Relaxed structures: ScZr7

Films of ScZr7 were cut with (010) or (100) faces. Each has the bulk's composition, and bare surfaces. The in-plane lattice was held at the bulk's, and all atoms relaxed.

The (010) surface of ScZr7 (Immm), 9.8 Å film, relaxed in r2SCAN:
16
Lattice="3.1697 0 0 0 11.966 0 0 0 22.5086" pbc="T T F"
Zr 1.585 1.464 6.673
Zr 1.585 10.502 6.673
Zr 0 2.966 8.819
Sc 1.585 5.983 8.79
Zr 0 9 8.819
Zr 0 0 8.91
Zr 0 4.451 11.232
Zr 0 7.515 11.232
Zr 1.585 1.532 11.277
Zr 1.585 10.434 11.277
Zr 1.585 5.983 13.599
Sc 0 0 13.719
Zr 1.585 3.017 13.689
Zr 1.585 8.949 13.689
Zr 0 4.519 15.836
Zr 0 7.447 15.836

The (010) surface of ScZr7 (Immm), 9.8 Å film, relaxed in PBEsol:
16
Lattice="3.1237 0 0 0 11.7886 0 0 0 22.5086" pbc="T T F"
Zr 1.562 1.44 6.715
Zr 1.562 10.348 6.715
Zr 0 2.917 8.849
Sc 1.562 5.894 8.823
Zr 0 8.872 8.849
Zr 0 0 8.93
Zr 0 4.4 11.21
Zr 0 7.388 11.21
Zr 1.562 1.494 11.299
Zr 1.562 10.295 11.299
Zr 1.562 5.894 13.579
Sc 0 0 13.686
Zr 1.562 2.977 13.659
Zr 1.562 8.811 13.659
Zr 0 4.454 15.794
Zr 0 7.335 15.794

The (100) surface of ScZr7 (Immm), 7.8 Å film, relaxed in r2SCAN:
40
Lattice="9.9139 0 0 0 11.966 0 0 0 19.2472" pbc="T T F"
Zr 0 2.859 6.526
Zr 0 9.107 6.526
Zr 2.722 1.677 6.622
Zr 7.192 1.677 6.622
Zr 0 5.983 6.553
Sc 4.957 5.983 6.56
Zr 2.722 10.289 6.622
Zr 7.192 10.289 6.622
Sc 0 0 7.999
Zr 4.957 0 8.017
Zr 2.304 4.434 8.027
Zr 7.61 4.434 8.027
Zr 2.304 7.532 8.027
Zr 7.61 7.532 8.027
Zr 4.957 3.024 8.089
Zr 4.957 8.942 8.089
Zr 2.608 1.559 9.624
Zr 7.306 1.559 9.624
Zr 0 2.895 9.624
Zr 0 5.983 9.624
Sc 4.957 5.983 9.624
Zr 0 9.071 9.624
Zr 2.608 10.407 9.624
Zr 7.306 10.407 9.624
Sc 0 0 11.248
Zr 4.957 0 11.23
Zr 4.957 3.024 11.158
Zr 2.304 4.434 11.22
Zr 7.61 4.434 11.22
Zr 2.304 7.532 11.22
Zr 7.61 7.532 11.22
Zr 4.957 8.942 11.158
Zr 2.722 1.677 12.626
Zr 7.192 1.677 12.626
Zr 2.722 10.289 12.626
Zr 7.192 10.289 12.626
Zr 0 2.859 12.721
Zr 0 5.983 12.694
Sc 4.957 5.983 12.687
Zr 0 9.107 12.721

The (100) surface of ScZr7 (Immm), 7.8 Å film, relaxed in PBEsol:
40
Lattice="9.771 0 0 0 11.7886 0 0 0 19.2472" pbc="T T F"
Zr 0 2.855 6.625
Zr 0 5.894 6.61
Sc 4.885 5.894 6.581
Zr 0 8.933 6.625
Zr 2.672 1.616 6.665
Zr 7.099 1.616 6.665
Zr 2.672 10.172 6.665
Zr 7.099 10.172 6.665
Sc 0 0 8.026
Zr 4.885 0 8.023
Zr 4.885 2.978 8.105
Zr 2.297 4.376 8.05
Zr 7.474 4.376 8.05
Zr 2.297 7.413 8.05
Zr 7.474 7.413 8.05
Zr 4.885 8.81 8.105
Zr 2.567 1.528 9.624
Zr 7.204 1.528 9.624
Zr 0 2.867 9.624
Zr 0 5.894 9.624
Sc 4.885 5.894 9.624
Zr 0 8.922 9.624
Zr 2.567 10.26 9.624
Zr 7.204 10.26 9.624
Zr 4.885 2.978 11.142
Zr 4.885 8.81 11.142
Sc 0 0 11.221
Zr 4.885 0 11.224
Zr 2.297 4.376 11.197
Zr 7.474 4.376 11.197
Zr 2.297 7.413 11.197
Zr 7.474 7.413 11.197
Zr 2.672 1.616 12.582
Zr 7.099 1.616 12.582
Zr 0 2.855 12.622
Zr 0 5.894 12.638
Zr 0 8.933 12.622
Zr 2.672 10.172 12.582
Zr 7.099 10.172 12.582
Sc 4.885 5.894 12.666
